Computed properties of RbHClF (Ima2)

RbHClF was modelled from CsHF2 (I4/mcm) by replacing 50% of the F by Cl in an ordered pattern, then replacing Cs by Rb.

How was it computed?
We optimised the atoms and lattice with plane-wave PBEsol in GPAW, keeping the symmetry. We then ran the hybrid HSE06 (VASP) and mBJ (VASP) on the result.

Computing times, on virtual CPUs of a shared Intel Xeon server
Method | k-points | One run
PBEsol (GPAW) | 5×5×5 | 1.7 min on 2 CPUs
mBJ (VASP) | 5×5×5 | not given
HSE06 (VASP) | 3×3×3 | not given
One run is the wall time to compute the 8-atom cell from scratch, at fixed geometry with those k-points, plus any analysis of its bands, orbitals and charges, which differs between methods.

Where are the atoms?
The crystal is orthorhombic (Ima2). Its primitive cell in fractional coordinates:
a, b, c = 6.092, 6.092, 6.092 Å; α, β, γ = 115°, 114.51°, 99.36°
H 0.5479 0.0387 0.5866
H 0.9521 0.5387 0.4908
Cl 0.3707 0.8401 0.2108
Cl 0.1293 0.3401 0.4694
F 0.8463 0.6535 0.4998
F 0.6537 0.1535 0.8072
Rb 0.75 0.7176 0.9676
Rb 0.25 0.2176 0.9676

Rb has 4 Cl at 3.25 and 4 F at 3.02 to 3.25 Å.

What does the calculation predict?
Property | Method and value
Band gap (eV) | PBEsol gives 5.07, HSE06 gives 6.57, mBJ gives 8.78
Formation energy (eV/atom) | PBEsol gives −1.836
Volume per atom (Å³) | PBEsol gives 21.26
Harmonic-mean electron mass (m_e) | PBEsol gives 0.459

In PBEsol the gap is direct; the valence edge is mainly Cl p; the conduction edge is mainly Rb s and Cl s. The machine-learned potential PET-MAD-S 1.6 has no result, as it relaxes the parent to another structure.